Relaxed structures: In2GeSiO7

The Si and Ge atoms of In2GeSiO7 were arranged in different patterns on the sites that they share. All patterns used one cell of 22 atoms with 4 of these sites, and the atoms and the lattice relaxed.

In2GeSiO7 (Cm), relaxed in revPBE (SIESTA):
{"group": "Cm", "cell": {"a": 6.711, "b": 8.998, "c": 4.933, "beta": 101.74}, "sites": [["Ge", "2a", 0.2385, 0, 0.4048], ["In", "4b", 0.0048, 0.3069, 0.9998], ["O", "2a", 0.0833, 0.5, 0.309], ["O", "2a", 0.3804, 0, 0.7547], ["O", "2a", 0.4777, 0.5, 0.4469], ["O", "4b", 0.2474, 0.1722, 0.2198], ["O", "4b", 0.2694, 0.3474, 0.7793], ["Si", "2a", 0.277, 0.5, 0.5869]]}

In2GeSiO7 (C2/m), C2/m order with 100% unlike pairs, relaxed in PBE (VASP):
{"group": "C2/m", "cell": {"a": 10.59, "b": 8.871, "c": 6.718, "beta": 115.8}, "sites": [["Ge", "4i", 0.1997, 0, 0.9717], ["In", "4g", 0, 0.311, 0], ["In", "4h", 0, 0.1959, 0.5], ["O", "4i", 0.131, 0.5, 0.014], ["O", "4i", 0.1469, 0, 0.5588], ["O", "4i", 0.2265, 0, 0.2485], ["O", "8j", 0.103, 0.1679, 0.8629], ["O", "8j", 0.1134, 0.3468, 0.38], ["Si", "4i", 0.2091, 0.5, 0.4834]]}

In2GeSiO7 (C2/m), C2/m order with 100% unlike pairs, relaxed in revPBE (SIESTA):
{"group": "C2/m", "cell": {"a": 10.726, "b": 9.012, "c": 6.721, "beta": 116.05}, "sites": [["Ge", "4i", 0.1988, 0, 0.9666], ["In", "4g", 0, 0.3111, 0], ["In", "4h", 0, 0.1976, 0.5], ["O", "4i", 0.1273, 0.5, 0.0012], ["O", "4i", 0.1491, 0, 0.571], ["O", "4i", 0.2123, 0, 0.2435], ["O", "8j", 0.1046, 0.1711, 0.8622], ["O", "8j", 0.1159, 0.3474, 0.3822], ["Si", "4i", 0.211, 0.5, 0.4843]]}

In2GeSiO7 (C2/m), C2/m order with 0% unlike pairs, relaxed in r2SCAN (VASP):
{"group": "C2/m", "cell": {"a": 10.479, "b": 8.74, "c": 6.689, "beta": 115.96}, "sites": [["Ge", "4i", 0.0451, 0, 0.2814], ["In", "8j", 0.2425, 0.3073, 0.2416], ["O", "2a", 0, 0, 0], ["O", "2d", 0, 0.5, 0.5], ["O", "4i", 0.1032, 0.5, 0.2154], ["O", "4i", 0.1189, 0, 0.7086], ["O", "8j", 0.1415, 0.1679, 0.3858], ["O", "8j", 0.1425, 0.346, 0.8735], ["Si", "4i", 0.0462, 0.5, 0.7639]]}

In2GeSiO7 (C2/m), C2/m order with 0% unlike pairs, relaxed in PBE (VASP):
{"group": "C2/m", "cell": {"a": 10.576, "b": 8.857, "c": 6.752, "beta": 115.85}, "sites": [["Ge", "4i", 0.0459, 0, 0.2813], ["In", "8j", 0.2425, 0.308, 0.2415], ["O", "2a", 0, 0, 0], ["O", "2d", 0, 0.5, 0.5], ["O", "4i", 0.1028, 0.5, 0.2149], ["O", "4i", 0.1183, 0, 0.7074], ["O", "8j", 0.142, 0.1678, 0.3856], ["O", "8j", 0.1428, 0.3464, 0.8731], ["Si", "4i", 0.0468, 0.5, 0.7637]]}

In2GeSiO7 (C2/m), C2/m order with 0% unlike pairs, relaxed in revPBE (SIESTA):
{"group": "C2/m", "cell": {"a": 10.699, "b": 8.979, "c": 6.795, "beta": 116.08}, "sites": [["Ge", "4i", 0.0465, 0, 0.2852], ["In", "8j", 0.242, 0.3072, 0.2409], ["O", "2a", 0, 0, 0], ["O", "2d", 0, 0.5, 0.5], ["O", "4i", 0.1023, 0.5, 0.2128], ["O", "4i", 0.1185, 0, 0.702], ["O", "8j", 0.14, 0.1705, 0.3863], ["O", "8j", 0.1425, 0.3465, 0.8737], ["Si", "4i", 0.0466, 0.5, 0.7653]]}
